Computed properties of SbBN2 (Pmma)

This crystal was built from AlBN2 (Pmma; itself made from BN by substitution) by replacing Al by Sb.

Method
VASP relaxed the cell in rev-vdW-DF2, with PBE PAW potentials (B, N, Sb), a 520 eV cutoff, Gaussian smearing of 0.1 eV.

Computing times, on virtual CPUs of a shared server
Method | k-points | One run
rev-vdW-DF2 (VASP) | 6×14×8 | 3.3 min on 1 CPU
r2SCAN+rVV10 (VASP) | 6×14×8 | 6.7 min on 2 CPUs
One run is the wall time to compute the 8-atom cell from scratch, at fixed geometry with those k-points, plus any analysis of its bands, orbitals and charges, which differs between methods.

An atom moved by 1.0 Å as the cell relaxed, so its bonds may not be those that it was built with. The cell's proportions changed by 28% as it relaxed. A machine-learned potential finds that this structure, once disturbed, distorts and gains at least 457 meV per atom. The density of states is a broadened average over interpolated bands, and can be 20% or more from the value at the Fermi level itself.

Properties
Method | Formation energy (eV/atom) | Volume per atom (Å³) | Density of states at E_F (states/eV per atom)
rev-vdW-DF2 | 0.222 | 12.76 | 0.46

It has no band gap in rev-vdW-DF2, and the states at the Fermi level are mainly N p. Local-orbital vdW-DF in the program SIESTA disagrees on the volume per atom, giving 14.53 Å³.

Stability
In rev-vdW-DF2 it is unstable against its elements.

Structure
The crystal is orthorhombic (Pmma). Its primitive cell in extended XYZ format, in Å:
8
Lattice="6.1587 0 0 0 2.825 0 0 0 5.8682" pbc="T T T"
B 4.619 0 0.241
B 1.54 0 5.627
N 1.54 1.412 5.043
N 4.619 1.412 0.825
N 1.54 0 1.21
N 4.619 0 4.659
Sb 4.619 1.412 3.191
Sb 1.54 1.412 2.677